Relaxed structures: SbGaS2Te

Films of SbGaS2Te with (010) faces were cut to different thicknesses. Each has the bulk's composition, and bare surfaces. Indices refer to the conventional cell of the ordered crystal (Cc). The in-plane lattice was held at the bulk's, and all atoms relaxed.

The (010) surface of SbGaS2Te (Cc), 9.3 Å film, relaxed in PBEsol:
20
Lattice="8.347 -0.0009 0 -1.242 7.0832 0 0 0 21.9112" pbc="T T F"
S 1.528 2.753 6.916
Te 0.3 5.836 7.77
S 4.903 1.228 7.939
Ga 3.311 2.766 8.311
Sb 0.359 1.295 8.504
S 4.351 4.815 8.504
Ga 2.694 6.442 8.65
Te 2.037 2.232 10.654
Sb 0.276 4.736 10.676
S 2.149 6.377 10.946
S 6.323 6.377 10.965
Sb 4.45 4.735 11.235
Te 6.211 2.232 11.257
Ga 6.868 6.441 13.262
Sb 4.532 1.295 13.408
S 0.177 4.816 13.407
Ga 7.484 2.766 13.6
S 0.73 1.229 13.972
Te 4.474 5.836 14.141
S 5.701 2.752 14.996

The (010) surface of SbGaS2Te (Cc), 13.9 Å film, relaxed in PBEsol:
30
Lattice="8.347 -0.0009 0 -1.242 7.0832 0 0 0 26.5495" pbc="T T F"
S 1.707 2.827 6.626
Te 0.349 5.908 7.411
S 4.919 1.24 8.023
Sb 0.34 1.342 8.02
Ga 3.275 2.742 8.249
S 4.278 4.797 8.7
Ga 2.578 6.49 8.658
Te 1.703 2.204 10.378
Sb 0.041 4.735 10.376
S 1.862 6.39 10.82
S 6.057 6.427 11.07
Sb 4.33 4.665 11.243
Te 5.954 2.257 11.268
S 0.223 4.723 13.024
Ga 6.836 6.285 13.229
Ga 7.457 2.743 13.321
S 0.844 1.181 13.526
Sb 4.951 1.124 15.306
Te 5.333 5.799 15.282
S 6.678 2.885 15.479
S 2.483 2.849 15.73
Sb 0.662 1.193 16.173
Te 1.082 5.746 16.172
S 4.899 1.255 17.849
Ga 3.199 2.949 17.891
Ga 2.654 6.284 18.301
S 4.298 4.782 18.527
Sb -0.281 4.883 18.53
Te 0.97 2.367 19.139
S 1.086 6.368 19.923

The (010) surface of SbGaS2Te (Cc), 18.6 Å film, relaxed in PBEsol:
40
Lattice="8.347 -0.0009 0 -1.242 7.0832 0 0 0 31.1878" pbc="T T F"
S 1.569 2.821 6.795
Te 0.31 5.92 7.547
S 4.884 1.257 7.948
Sb 0.307 1.33 8.292
Ga 3.266 2.768 8.278
S 4.288 4.825 8.629
Ga 2.604 6.504 8.673
Sb 0.154 4.732 10.445
Te 1.851 2.222 10.534
S 1.987 6.402 10.881
S 6.207 6.46 10.935
Te 6.057 2.307 11.092
Sb 4.418 4.74 11.215
S 0.217 4.737 13.131
Ga 6.827 6.276 13.14
Ga 7.376 2.774 13.253
S 0.732 1.166 13.717
Te 4.857 5.721 14.704
Sb 4.616 1.131 14.934
S 6.332 2.868 15.244
S 2.159 2.869 15.944
Sb 0.442 1.131 16.254
Te 0.683 5.722 16.484
S 4.906 1.166 17.47
Ga 3.202 2.774 17.935
Ga 2.654 6.276 18.048
S 4.39 4.737 18.057
Sb 0.244 4.74 19.973
Te 1.883 2.307 20.096
S 6.161 6.402 20.307
S 2.034 6.46 20.252
Te 6.024 2.221 20.654
Sb 4.328 4.732 20.742
Ga 6.777 6.503 22.514
S 0.115 4.825 22.558
Sb 4.481 1.329 22.895
Ga 7.44 2.767 22.91
S 0.71 1.257 23.24
Te 4.483 5.919 23.64
S 5.742 2.82 24.393
